SnWO5 (Cc)

The starting structure is that of Ta2O5 (C2/c), with Ta replaced by equal parts of Sn and W in one ordered arrangement.

VASP relaxed the cell in r2SCAN, with PBE PAW potentials (O, Sn_d, W_sv), a 520 eV cutoff, Gaussian smearing of 0.02 eV. That geometry also served for the hybrid HSE06@PBE (GPAW). A copy was also relaxed with PBEsol (GPAW).

Computing times, on virtual CPUs of a shared AMD EPYC server
Method | k-points | One run
r2SCAN (VASP) | 6×6×5 | not given
r2SCAN (GPAW) | 6×6×5 | 27 min on 8 CPUs
PBEsol (GPAW) | 6×6×5 | 4.6 min on 8 CPUs
TPSS (VASP) | 6×6×5 | not given
HSE06@PBE (GPAW) | 3×3×3 | 7.3 min on 4 CPUs
One run is the wall time to compute the 14-atom cell from scratch, at fixed geometry with those k-points, plus any analysis of its bands, orbitals and charges, which differs between methods.

Spin-orbit coupling is left out of the properties listed below, though the crystal holds W.

Band gap (eV): r2SCAN gives 1.89, HSE06@PBE gives 3.47, PBEsol gives 1.68
Formation energy (eV/atom): r2SCAN gives −1.987, PBEsol gives −1.867
Volume per atom (Å³): r2SCAN gives 12.04, PBEsol gives 11.96

In r2SCAN the gap is nearly direct; the valence edge is mainly O p; the conduction edge is mainly W d.

At 0 K, local-orbital PBEsol in the program CP2K finds no imaginary vibration at the zone centre.

The crystal is monoclinic (Cc). Its primitive cell in extended XYZ format, in Å:
14
Lattice="-2.4246 -6.5196 -0.0172 2.4246 -6.5196 -0.0172 0 1.4438 5.3347" pbc="T T T"
O -1.897 -6.318 1.271
O 1.897 -5.596 3.938
O 0.242 -7.258 2.512
O 0.509 -5.081 0.354
O -0.509 -4.359 3.021
O -0.242 -6.536 5.179
O -0.308 -2.377 0.606
O -0.439 -9.705 1.976
O 0.439 -8.983 4.644
O 0.308 -1.655 3.273
Sn -1.151 -4.374 1.191
Sn 1.151 -3.652 3.858
W -1.247 -7.998 1.305
W 1.247 -7.276 3.972

Sn has 6 O at 1.94 to 2.25 Å; W has 6 O at 1.77 to 2.14 Å.